Relaxed structures: Mg3MnO4

In Mg3MnO4, one O atom in 16 (site 1 of 3) was replaced by N, F or Cl. All runs used one cell of 32 atoms, in which the atoms and the lattice relaxed.

Mg3MnO4 (Pmmm), spin-polarized, relaxed in r2SCAN (VASP):
{"group": "Pmmm", "cell": {"a": 3.001, "b": 4.261, "c": 6.048}, "sites": [["Mg", "1a", 0, 0, 0], ["Mg", "2t", 0.5, 0.5, 0.2459], ["Mn", "1c", 0, 0, 0.5], ["O", "1e", 0, 0.5, 0], ["O", "1g", 0, 0.5, 0.5], ["O", "2s", 0.5, 0, 0.2368]]}

N substituting for O (site 1 of 3) in Mg3MnO4 (Pmmm), 1 in 16, spin-polarized, relaxed in r2SCAN (VASP):
{"group": "Cmmm", "cell": {"a": 8.597, "b": 11.998, "c": 5.991}, "sites": [["Mg", "4g", 0.2492, 0, 0], ["Mg", "4h", 0.2437, 0, 0.5], ["Mg", "8n", 0, 0.1211, 0.2535], ["Mg", "8n", 0, 0.3763, 0.2496], ["Mn", "4e", 0.25, 0.25, 0], ["Mn", "4f", 0.25, 0.25, 0.5], ["N", "2d", 0, 0, 0.5], ["O", "2a", 0, 0, 0], ["O", "2b", 0, 0.5, 0], ["O", "2c", 0, 0.5, 0.5], ["O", "4i", 0, 0.2484, 0], ["O", "4j", 0, 0.2536, 0.5], ["O", "16r", 0.2459, 0.3765, 0.2416]]}

N substituting for O (site 1 of 3) in Mg3MnO4 (Pmmm), 1 in 16, spin-polarized, relaxed in PBEsol (VASP):
{"group": "P2/m", "cell": {"a": 7.382, "b": 5.984, "c": 7.382, "beta": 108.76}, "sites": [["Mg", "2m", 0.2511, 0, 0.2511], ["Mg", "2n", 0.2563, 0.5, 0.2563], ["Mg", "4o", 0.1242, 0.2496, 0.8758], ["Mg", "4o", 0.3785, 0.2538, 0.6216], ["Mn", "1c", 0, 0, 0.5], ["Mn", "1d", 0.5, 0, 0], ["Mn", "1e", 0.5, 0.5, 0], ["Mn", "1f", 0, 0.5, 0.5], ["N", "1h", 0.5, 0.5, 0.5], ["O", "1a", 0, 0, 0], ["O", "1b", 0, 0.5, 0], ["O", "1g", 0.5, 0, 0.5], ["O", "2m", 0.2517, 0, 0.7483], ["O", "2n", 0.2466, 0.5, 0.7536], ["O", "4o", 0.1212, 0.2426, 0.3705], ["O", "4o", 0.3704, 0.2426, 0.1212]]}

F substituting for O (site 1 of 3) in Mg3MnO4 (Pmmm), 1 in 16, spin-polarized, relaxed in r2SCAN (VASP):
{"group": "Cmmm", "cell": {"a": 8.582, "b": 12.225, "c": 6.033}, "sites": [["F", "2d", 0, 0, 0.5], ["Mg", "4g", 0.2481, 0, 0], ["Mg", "4h", 0.2386, 0.5, 0.5], ["Mg", "8n", 0, 0.13, 0.2397], ["Mg", "8n", 0, 0.377, 0.2478], ["Mn", "4e", 0.25, 0.25, 0], ["Mn", "4f", 0.25, 0.25, 0.5], ["O", "2a", 0, 0, 0], ["O", "2b", 0, 0.5, 0], ["O", "2c", 0, 0.5, 0.5], ["O", "4i", 0, 0.2524, 0], ["O", "4j", 0, 0.2486, 0.5], ["O", "16r", 0.2463, 0.1163, 0.2525]]}

F substituting for O (site 1 of 3) in Mg3MnO4 (Pmmm), 1 in 16, spin-polarized, relaxed in PBEsol (VASP):
{"group": "Cmmm", "cell": {"a": 8.551, "b": 12.231, "c": 6.019}, "sites": [["F", "2d", 0, 0, 0.5], ["Mg", "4g", 0.2482, 0, 0], ["Mg", "4h", 0.2391, 0.5, 0.5], ["Mg", "8n", 0, 0.1307, 0.2396], ["Mg", "8n", 0, 0.3763, 0.248], ["Mn", "4e", 0.25, 0.25, 0], ["Mn", "4f", 0.25, 0.25, 0.5], ["O", "2a", 0, 0, 0], ["O", "2b", 0, 0.5, 0], ["O", "2c", 0, 0.5, 0.5], ["O", "4i", 0, 0.2528, 0], ["O", "4j", 0, 0.2488, 0.5], ["O", "16r", 0.2461, 0.1165, 0.2527]]}
